Crystal record: MnCoPd (P3m1)

This crystal was derived from FeCoPd (P3m1; itself made from Co by substitution) by replacing Fe by Mn.

The geometry is from PBE (VASP, 500 eV cutoff) under symmetry constraints. Values from the machine-learned potential SevenNet-0 follow a separate relaxation.

Computing times, on virtual CPUs of a shared server
Method | k-points | One run
PBE (VASP) | 17×17×6 | 4 min on 1 CPU
SevenNet-0 | n/a | under 1 s on 1 CPU
One run is the wall time to compute the 3-atom cell from scratch, at fixed geometry with those k-points, plus any analysis of its bands, orbitals and charges, which differs between methods.

The density of states is a broadened average over interpolated bands, and can be 20% or more from the value at the Fermi level itself. The formation energy's elemental references include antiferromagnetic fcc Mn. The Fermi velocity is from interpolated bands, which at times puts it 10 to 20% too low. Bulk MnCoPd was computed with parallel spins. At its relaxed geometry under PBE, the lower of two antiparallel starts ends within 15 meV per magnetic atom, so the true order is left open.

The crystal is trigonal (P3m1). Its primitive cell in extended XYZ format, in Å:
3
Lattice="2.749 0 0 -1.3745 2.3807 0 0 0 6.219" pbc="T T T"
Mn 0 0 6.123
Co 1.375 0.794 4.242
Pd 0 1.587 2.073

Property | Method and value
Formation energy (eV/atom) | PBE gives 0.103, SevenNet-0 gives 0.088
Spin moment per atom (μB) | PBE gives 1.79
Volume per atom (Å³) | PBE gives 13.57, SevenNet-0 gives 12.17
Bulk modulus (GPa) | SevenNet-0 gives 276
Density of states at E_F (states/eV per atom) | PBE gives 1.18
Mean Fermi velocity (10⁵ m/s) | PBE gives 2.2

It has no band gap in PBE, and the states at the Fermi level are mainly Co d, Mn d and Pd d.

At 0 K, SevenNet-0 finds no imaginary vibration in a supercell of 48 atoms. In PBE it is unstable against its elements.